Relaxed structures: Ca2AuCu4As3

Biaxial strain was applied to Ca2AuCu4As3 in the (001) plane. Positive strain is tensile. Indices refer to the conventional cell of the ordered crystal (P-4m2). The atoms and the rest of the lattice relaxed, so that the only stress is the imposed one.

Ca2AuCu4As3 (P-4m2), relaxed in PBEsol (GPAW):
{"group": "P-4m2", "cell": {"a": 4.108, "c": 10.335}, "sites": [["As", "1d", 0, 0, 0.5], ["As", "2g", 0, 0.5, 0.1326], ["Au", "1c", 0.5, 0.5, 0.5], ["Ca", "2g", 0, 0.5, 0.757], ["Cu", "1a", 0, 0, 0], ["Cu", "1b", 0.5, 0.5, 0], ["Cu", "2g", 0, 0.5, 0.3568]]}

Ca2AuCu4As3 (P-4m2), -1.2% biaxial strain in the (001) plane, relaxed in r2SCAN (VASP):
{"group": "P-4m2", "cell": {"a": 4.097, "c": 10.446}, "sites": [["As", "1d", 0, 0, 0.5], ["As", "2g", 0, 0.5, 0.1343], ["Au", "1c", 0.5, 0.5, 0.5], ["Ca", "2g", 0, 0.5, 0.7571], ["Cu", "1a", 0, 0, 0], ["Cu", "1b", 0.5, 0.5, 0], ["Cu", "2g", 0, 0.5, 0.3568]]}

Ca2AuCu4As3 (P-4m2), -1.2% biaxial strain in the (001) plane, relaxed in PBEsol (GPAW):
{"group": "P-4m2", "cell": {"a": 4.058, "c": 10.48}, "sites": [["As", "1d", 0, 0, 0.5], ["As", "2g", 0, 0.5, 0.1334], ["Au", "1c", 0.5, 0.5, 0.5], ["Ca", "2g", 0, 0.5, 0.7571], ["Cu", "1a", 0, 0, 0], ["Cu", "1b", 0.5, 0.5, 0], ["Cu", "2g", 0, 0.5, 0.3544]]}

Ca2AuCu4As3 (P-4m2), +1.2% biaxial strain in the (001) plane, relaxed in r2SCAN (VASP):
{"group": "P-4m2", "cell": {"a": 4.196, "c": 10.182}, "sites": [["As", "1d", 0, 0, 0.5], ["As", "2g", 0, 0.5, 0.1332], ["Au", "1c", 0.5, 0.5, 0.5], ["Ca", "2g", 0, 0.5, 0.7576], ["Cu", "1a", 0, 0, 0], ["Cu", "1b", 0.5, 0.5, 0], ["Cu", "2g", 0, 0.5, 0.3616]]}

Ca2AuCu4As3 (P-4m2), +1.2% biaxial strain in the (001) plane, relaxed in PBEsol (GPAW):
{"group": "P-4m2", "cell": {"a": 4.156, "c": 10.212}, "sites": [["As", "1d", 0, 0, 0.5], ["As", "2g", 0, 0.5, 0.132], ["Au", "1c", 0.5, 0.5, 0.5], ["Ca", "2g", 0, 0.5, 0.7567], ["Cu", "1a", 0, 0, 0], ["Cu", "1b", 0.5, 0.5, 0], ["Cu", "2g", 0, 0.5, 0.3589]]}

Ca2AuCu4As3 (P-4m2), +2.4% biaxial strain in the (001) plane, relaxed in r2SCAN (VASP):
{"group": "P-4m2", "cell": {"a": 4.246, "c": 10.049}, "sites": [["As", "1d", 0, 0, 0.5], ["As", "2g", 0, 0.5, 0.1327], ["Au", "1c", 0.5, 0.5, 0.5], ["Ca", "2g", 0, 0.5, 0.7575], ["Cu", "1a", 0, 0, 0], ["Cu", "1b", 0.5, 0.5, 0], ["Cu", "2g", 0, 0.5, 0.3643]]}

Ca2AuCu4As3 (P-4m2), +2.4% biaxial strain in the (001) plane, relaxed in PBEsol (GPAW):
{"group": "P-4m2", "cell": {"a": 4.206, "c": 10.085}, "sites": [["As", "1d", 0, 0, 0.5], ["As", "2g", 0, 0.5, 0.1314], ["Au", "1c", 0.5, 0.5, 0.5], ["Ca", "2g", 0, 0.5, 0.7566], ["Cu", "1a", 0, 0, 0], ["Cu", "1b", 0.5, 0.5, 0], ["Cu", "2g", 0, 0.5, 0.3612]]}

Ca2AuCu4As3 (P-4m2), +2.4% biaxial strain in the (001) plane, other dimensions held, relaxed in r2SCAN (VASP):
{"group": "P-4m2", "cell": {"a": 4.246, "c": 10.316}, "sites": [["As", "1d", 0, 0, 0.5], ["As", "2g", 0, 0.5, 0.1336], ["Au", "1c", 0.5, 0.5, 0.5], ["Ca", "2g", 0, 0.5, 0.7579], ["Cu", "1a", 0, 0, 0], ["Cu", "1b", 0.5, 0.5, 0], ["Cu", "2g", 0, 0.5, 0.3625]]}

Ca2AuCu4As3 (P-4m2), +2.4% biaxial strain in the (001) plane, other dimensions held, relaxed in PBEsol (GPAW):
{"group": "P-4m2", "cell": {"a": 4.206, "c": 10.337}, "sites": [["As", "1d", 0, 0, 0.5], ["As", "2g", 0, 0.5, 0.1321], ["Au", "1c", 0.5, 0.5, 0.5], ["Ca", "2g", 0, 0.5, 0.7568], ["Cu", "1a", 0, 0, 0], ["Cu", "1b", 0.5, 0.5, 0], ["Cu", "2g", 0, 0.5, 0.3596]]}
